Computed properties of NaNbS3 (R-3)

NaNbS3 was derived from LiNbO3 (R-3) by replacing Li by Na, then replacing O by S.

r2SCAN: meta-GGA DFT (our DFT code), gave the structure
HSE06: hybrid DFT (our DFT code), relaxed for itself
PBEsol: plane-wave DFT (our DFT code), relaxed for itself

Computing times, on virtual CPUs of a shared AMD EPYC server
Method | k-points | One run
r2SCAN (our DFT code) | 5×5×5 | 35 s on 1 CPU
PBEsol (our DFT code) | 5×5×5 | 25 s on 1 CPU
r2SCAN (our DFT code, second run) | 5×5×5 | 14 s on 1 CPU
DD-RSH-CAM (VASP) | 3×3×3 | not given
HSE06 (our DFT code) | 3×3×3 | 41 s on 1 CPU
PBEsol+DMFT (w2dynamics) | 6×6×6 | not given
One run is the wall time to compute the 10-atom cell from scratch, at fixed geometry with those k-points, plus any analysis of its bands, orbitals and charges, which differs between methods. One run of DD-RSH-CAM (VASP) leaves out the run for its permittivity. Semilocal runs correct the energies, forces and stresses of HSE06 (our DFT code) for a coarse k-mesh, and a single run's time leaves them out. DMFT's k-points and times are for primitive cells, which can have fewer atoms, and one run covers its bands and all the iterations of its loop.

The formation energy's elemental references include the S8 molecule. The HSE06 k-mesh is coarse, which can put its gap about 0.05 eV off.

The crystal is trigonal (R-3). Its primitive cell in extended XYZ format, in Å:
10
Lattice="3.2207 1.8595 6.3425 -3.2207 1.8595 6.3425 0 -3.719 6.3425" pbc="T T T"
Na 0 0 16.316
Na 0 0 2.711
S -1.302 -1.59 7.772
S 1.302 1.59 11.256
S -0.726 1.923 7.772
S 0.726 -1.923 11.256
S 2.028 -0.333 7.772
S -2.028 0.333 11.256
Nb 0 0 12.37
Nb 0 0 6.657

Na has 6 S at 2.81 to 2.93 Å; Nb has 6 S at 2.34 to 2.61 Å.

Property | r2SCAN | HSE06 | PBEsol
Band gap (eV) | 1.56 | 2.11 | 1.25
Formation energy (eV/atom) | −1.197 | −1.095 | −1.004
Volume per atom (Å³) | 22.79 | 22.90 | 22.12
Mean static permittivity | 22.2 | n/a | 19.0
Bulk modulus (GPa) | n/a | 37 | 34
Harmonic-mean electron mass (m_e) | 1.018 | 0.853 | n/a

In r2SCAN the gap is indirect; the valence edge is mainly S p; the conduction edge is mainly Nb d. SOGGA11 in the program VASP disagrees on the volume per atom, giving 24.77 Å³. Dynamical mean-field theory (PBEsol+DMFT in w2dynamics; U = 3.1 eV and J = 0.48 eV on Nb d; a static U of 3 eV on S p) describes the paramagnet at 600 K. Such results depend on U and J, and a gap is typically 0.6 eV off. The paramagnet is an insulator, whose states are 5% Nb d just below the gap and 72% just above. It has a gap of about 1.5 eV and no large unscreened d moment.

At 0 K, r2SCAN finds no imaginary vibration at the zone centre, though the machine-learned potential SevenNet-0+D3(BJ) finds a vibration that is very soft or unstable.